Relaxed structures: Au3Ag

Films of Au3Ag with (11-20) faces were cut to different thicknesses. Each has the bulk's composition, and bare surfaces. The in-plane lattice was held at the bulk's, and all atoms relaxed.

Au3Ag (P-6m2), relaxed in r2SCAN (VASP):
{"group": "P-6m2", "cell": {"a": 2.889, "c": 9.715}, "sites": [["Ag", "1a", 0, 0, 0], ["Au", "1b", 0, 0, 0.5], ["Au", "2h", "1/3", "2/3", 0.2456]]}

Au3Ag (P-6m2), relaxed in PBEsol (VASP):
{"group": "P-6m2", "cell": {"a": 2.86, "c": 9.553}, "sites": [["Ag", "1a", 0, 0, 0], ["Au", "1b", 0, 0, 0.5], ["Au", "2h", "1/3", "2/3", 0.2466]]}

The (11-20) surface of Au3Ag (P-6m2), 4.3 Å film, relaxed in r2SCAN (VASP):
12
Lattice="9.7117 0 0 0 5.0045 0 0 0 15.8563" pbc="T T F"
Au 2.419 0.955 6.538
Au 7.292 0.955 6.538
Au 4.856 2.325 6.536
Ag 0 2.437 6.526
Au 2.391 3.44 7.928
Au 7.32 3.44 7.928
Au 4.856 4.831 7.928
Ag 0 4.97 7.928
Au 2.419 0.955 9.319
Au 7.292 0.955 9.319
Au 4.856 2.325 9.32
Ag 0 2.437 9.331

The (11-20) surface of Au3Ag (P-6m2), 4.3 Å film, relaxed in PBEsol (VASP):
12
Lattice="9.5533 0 0 0 4.9529 0 0 0 15.8563" pbc="T T F"
Au 4.777 2.337 6.55
Ag 0 2.408 6.547
Au 2.387 0.929 6.553
Au 7.166 0.929 6.553
Au 2.363 3.391 7.928
Au 7.19 3.391 7.928
Au 4.777 4.815 7.928
Ag 0 4.913 7.928
Au 2.387 0.929 9.303
Au 7.166 0.929 9.303
Au 4.777 2.337 9.307
Ag 0 2.408 9.309

The (11-20) surface of Au3Ag (P-6m2), 5.7 Å film, relaxed in r2SCAN (VASP):
16
Lattice="9.7117 0 0 0 5.0045 0 0 0 17.2844" pbc="T T F"
Ag 0 2.431 6.539
Au 2.409 0.951 6.683
Au 7.303 0.951 6.683
Au 4.856 2.327 6.682
Au 2.376 3.442 7.679
Au 7.335 3.442 7.679
Au 4.856 4.83 7.666
Ag 0 4.98 7.851
Ag 0 2.478 9.433
Au 2.376 0.94 9.605
Au 7.335 0.94 9.605
Au 4.856 2.328 9.618
Au 2.409 3.453 10.601
Au 7.303 3.453 10.601
Au 4.856 4.829 10.602
Ag 0 4.933 10.746

The (11-20) surface of Au3Ag (P-6m2), 5.7 Å film, relaxed in PBEsol (VASP):
16
Lattice="9.5533 0 0 0 4.9529 0 0 0 17.2844" pbc="T T F"
Ag 0 2.409 6.571
Au 2.376 0.927 6.678
Au 7.177 0.927 6.678
Au 4.777 2.33 6.67
Au 2.35 3.391 7.739
Au 7.204 3.391 7.739
Au 4.777 4.81 7.732
Ag 0 4.927 7.861
Ag 0 2.451 9.424
Au 2.35 0.914 9.545
Au 7.204 0.914 9.545
Au 4.777 2.334 9.552
Au 2.376 3.404 10.606
Au 7.177 3.404 10.606
Au 4.777 4.806 10.614
Ag 0 4.886 10.714

The (11-20) surface of Au3Ag (P-6m2), 7.1 Å film, relaxed in r2SCAN (VASP):
20
Lattice="9.7117 0 0 0 5.0045 0 0 0 18.7126" pbc="T T F"
Ag 0 2.433 6.499
Au 2.435 0.937 6.585
Au 7.277 0.937 6.585
Au 4.856 2.393 6.581
Au 2.383 3.401 7.79
Au 7.329 3.401 7.79
Ag 0 4.98 7.802
Au 4.856 4.911 7.862
Au 2.343 0.8 9.356
Au 7.368 0.8 9.356
Ag 0 2.538 9.356
Au 4.856 2.462 9.356
Au 2.383 3.401 10.923
Au 7.329 3.401 10.923
Au 4.856 4.911 10.851
Ag 0 4.98 10.91
Au 2.435 0.937 12.127
Au 7.277 0.937 12.127
Au 4.856 2.393 12.131
Ag 0 2.433 12.214

The (11-20) surface of Au3Ag (P-6m2), 7.1 Å film, relaxed in PBEsol (VASP):
20
Lattice="9.5533 0 0 0 4.9529 0 0 0 18.7126" pbc="T T F"
Ag 0 2.411 6.544
Au 2.397 0.912 6.606
Au 7.156 0.912 6.606
Au 4.777 2.382 6.594
Au 2.356 3.353 7.839
Au 7.197 3.353 7.839
Ag 0 4.93 7.845
Au 4.777 4.877 7.874
Au 2.335 0.808 9.356
Au 7.218 0.808 9.356
Au 4.777 2.449 9.356
Ag 0 2.504 9.356
Au 4.777 4.877 10.838
Au 2.356 3.353 10.874
Au 7.197 3.353 10.874
Ag 0 4.93 10.868
Au 2.397 0.912 12.107
Au 7.156 0.912 12.107
Au 4.777 2.382 12.118
Ag 0 2.411 12.168

The (11-20) surface of Au3Ag (P-6m2), 8.6 Å film, relaxed in r2SCAN (VASP):
24
Lattice="9.7117 0 0 0 5.0045 0 0 0 20.1407" pbc="T T F"
Ag 0 2.445 6.487
Au 2.431 0.96 6.632
Au 7.28 0.96 6.632
Au 4.856 2.384 6.624
Au 2.381 3.429 7.773
Au 7.331 3.429 7.773
Au 4.856 4.898 7.801
Ag 0 4.984 7.799
Ag 0 2.504 9.316
Au 2.366 0.757 9.432
Au 7.345 0.757 9.432
Au 4.856 2.519 9.434
Au 4.856 0.017 10.707
Au 2.366 3.26 10.709
Au 7.345 3.26 10.709
Ag 0 0.002 10.825
Au 4.856 2.395 12.34
Ag 0 2.482 12.341
Au 2.381 0.927 12.368
Au 7.331 0.927 12.368
Au 2.431 3.463 13.509
Au 7.28 3.463 13.509
Au 4.856 4.886 13.516
Ag 0 4.947 13.654

The (11-20) surface of Au3Ag (P-6m2), 8.6 Å film, relaxed in PBEsol (VASP):
24
Lattice="9.5533 0 0 0 4.9529 0 0 0 20.1407" pbc="T T F"
Ag 0 2.418 6.545
Au 2.392 0.928 6.648
Au 7.161 0.928 6.648
Au 4.777 2.372 6.635
Au 2.353 3.374 7.822
Au 7.2 3.374 7.822
Ag 0 4.932 7.842
Au 4.777 4.861 7.833
Ag 0 2.486 9.339
Au 2.345 0.787 9.421
Au 7.208 0.787 9.421
Au 4.777 2.472 9.42
Au 2.345 3.263 10.72
Au 7.208 3.263 10.72
Au 4.777 4.949 10.72
Ag 0 0.009 10.802
Au 2.353 0.897 12.319
Au 7.2 0.897 12.319
Au 4.777 2.384 12.307
Ag 0 2.455 12.299
Au 2.392 3.405 13.492
Au 7.161 3.405 13.492
Au 4.777 4.848 13.506
Ag 0 4.894 13.596
